CaNi2Ga3 (Cmcm)

The starting structure is Materials Project mp-11431.

Method
VASP relaxed the atoms and the lattice in PBE, with PBE PAW potentials (Ca_pv, Ni_pv, Ga_d), a 520 eV cutoff, Gaussian smearing of 0.1 eV and 4×4×5 k-points along the computed cell's own vectors. The spins are collinear and spin–orbit coupling is left out, so no moment has an orbital part. An atom's moment is the part within a sphere round it, so the atoms' moments needn't add up to the cell's.

Computing times, on virtual CPUs of a shared server
Method | k-points | Work | Runs | Total CPU time
PBE (VASP) | 4×4×5 | 1 cell of 12 atoms, relaxed | 6 | 4.1 h
A total includes any relaxation, mostly from another method's geometry, and further runs for band edges, spin states, other properties or references, whose cells and meshes can differ.

The PBE formation energy is against the pure elements, each relaxed by the same method, and has no fitted corrections. In a test on known compounds, such values lay typically 0.05 eV per atom from measured enthalpies, and over 0.18 in one case of ten. It doesn't show whether the crystal is stable against other compounds.

Results
Property | Method and value
Net spin moment of the 12-atom cell | PBE gives 0.00 μB
Formation energy | PBE gives −0.481 eV/atom
Volume | PBE gives 16.59 Å³ per atom

In PBE the state given has no atom with a moment of 0.1 μB or more, and no gap or one of under 0.1 eV. Its spins started with sizes of 1.5 μB on Ni. The crystal was first relaxed from a start with parallel spins, and two other patterns of signs were then tried at that geometry. Both ended with much the same moments as the first. An order that wasn't tried may lie lower. The relaxation kept the symmetry of the atoms and their starting spins. Any distortions of under 0.02 Å were then averaged out.

Structure
The crystal is orthorhombic, Cmcm (No. 63), with a = 9.781 Å, b = 7.891 Å, c = 5.159 Å. These and the sites are of the conventional cell, and the computed one has 12 atoms.

Element | Site | Position | Spin moment in PBE (μB)
Ca | 4c | 0, 0.3436, 1/4 | 0.00
Ni | 8e | 0.2109, 0, 0 | 0.00
Ga | 8g | 0.3134, 0.2209, 1/4 | 0.00
Ga | 4c | 0, 0.0501, 3/4 | 0.00